Computed properties of VIrCoGe (P4mm)

This crystal was derived from VRuCoGa (P4mm) by replacing Ga by Ge, then replacing Ru by Ir.

Method
Our DFT code relaxed the cell in r2SCAN, with our DFT code's soft PAW datasets, plane waves to 500 eV, Gaussian smearing of 0.1 eV. A copy was also relaxed with the hybrid HSE06 (our DFT code), PBEsol (our DFT code) and the machine-learned potential MACE-MPA-0.

Computing times, on virtual CPUs of a shared AMD EPYC server
Method | k-points | One run
r2SCAN (our DFT code) | 13×13×7 | 45 s on 1 CPU
r2SCAN (VASP) | 13×13×7 | not given
PBEsol (our DFT code) | 13×13×7 | 28 s on 1 CPU
r2SCAN (our DFT code, second run) | 13×13×7 | 23 s on 1 CPU
TM (VASP) | 13×13×7 | not given
HSE06 (our DFT code) | 11×11×6 | 36 s on 4 CPUs
RPA@PBEsol (VASP) | n/a | not given
MACE-MPA-0 | n/a | under 1 s on 1 CPU
One run is the wall time to compute the 4-atom cell from scratch, at fixed geometry with those k-points, plus any analysis of its bands, orbitals and charges, which differs between methods. The RPA's time for a cell covers about twenty starts of its program, on the primitive cell and several k-meshes, which count as one run.

A machine-learned potential finds that this structure, once disturbed, distorts and gains at least 40 meV per atom. The properties listed below are for a state with no moment on Co. The Fermi velocity is from interpolated bands, which at times puts it 10 to 20% too low. HSE06 tends to make a metal's bands too wide and its moments too large, so a GGA is often nearer to measurement. The density of states is a broadened average over interpolated bands, and can be 20% or more from the value at the Fermi level itself.

Properties
Property | r2SCAN | HSE06 | PBEsol | MACE-MPA-0
Formation energy (eV/atom) | −0.087 | −0.085 | −0.173 | −0.209
Volume per atom (Å³) | 13.09 | 12.99 | 12.90 | 13.11
Density of states at E_F (states/eV per atom) | 1.13 | 0.61 | 1.36 | n/a
Highest phonon at Γ (cm⁻¹) | n/a | 348 | 288 | 231
Mean Fermi velocity (10⁵ m/s) | 2.2 | 3.2 | 1.9 | n/a

It has no band gap in r2SCAN, and the states at the Fermi level are mainly V d and Co d. It has none in HSE06 either.

Stability
At 0 K, r2SCAN finds it unstable against strain. The RPA's numerical error is about 5 meV per atom in a crystal with a clear gap and 15 in one without (40 in a magnetic metal), or at times three times that, so it doesn't resolve smaller differences. Its formation energies count from magnetic elements whose own energies can be 0.1 to 0.2 eV per atom off. In RPA@PBEsol (VASP), at the r2SCAN geometry and so with some strain energy, this crystal's formation energy from the elements is −0.123 eV/atom.

Structure
{"space_group": "P4mm (No. 99)", "abc_angstrom": [3.142, 3.142, 5.307], "angles": [90, 90, 90], "sites": [["V", "1a", 0, 0, 0.993], ["Co", "1b", 0.5, 0.5, 0.2534], ["Ge", "1a", 0, 0, 0.468], ["Ir", "1b", 0.5, 0.5, 0.7588]]}